Computed properties of Ti2TaVGe2Si6 (C2)

This crystal was derived from TiVGeSi3 (C2; itself made from TiSi2 by substitution) by replacing 50% of the V by Ta in an ordered pattern.

VASP relaxed the cell in PBEsol, with PBE PAW potentials (Si, Ti_sv, V_sv, Ge_d, Ta_pv), a 500 eV cutoff, Gaussian smearing of 0.1 eV. A copy was also relaxed with the machine-learned potential PET-OMat-S.

Computing times, on virtual CPUs of a shared server
Method | k-points | One run
PBEsol (VASP) | 6×5×5 | 3.2 min on 2 CPUs
TPSS (VASP) | 6×5×5 | 6 min on 2 CPUs
PET-OMat-S | n/a | under 1 s on 1 CPU
One run is the wall time to compute the 12-atom cell from scratch, at fixed geometry with those k-points, plus any analysis of its bands, orbitals and charges, which differs between methods.

The density of states is a broadened average over interpolated bands, and can be 20% or more from the value at the Fermi level itself.

The crystal is monoclinic (C2). Its primitive cell in fractional coordinates:
a, b, c = 4.767, 5.936, 5.936 Å; α, β, γ = 87.81°, 90.04°, 90.04°
Si 0.5 0.3412 0.6588
Si 0 0.8361 0.1639
Si 0.5 0.6613 0.3387
Si 0 0.1689 0.8311
Si 0.7556 0.1634 0.3463
Si 0.2444 0.6537 0.8366
Ti 0.7459 0.5006 0.9996
Ti 0.2541 0.0004 0.4994
Ta 0.5 0.9987 0.0013
V 0 0.4978 0.5022
Ge 0.7575 0.8342 0.6562
Ge 0.2425 0.3438 0.1658

Property | PBEsol | PET-OMat-S
Formation energy (eV/atom) | −0.544 | −0.443
Volume per atom (Å³) | 13.99 | 14.43
Bulk modulus (GPa) | n/a | 151
Density of states within 0.4 eV of E_F (states/eV per atom) | 0.33 | n/a

It has no band gap in PBEsol.

At 0 K, PET-OMat-S finds no imaginary vibration in a supercell of 24 atoms.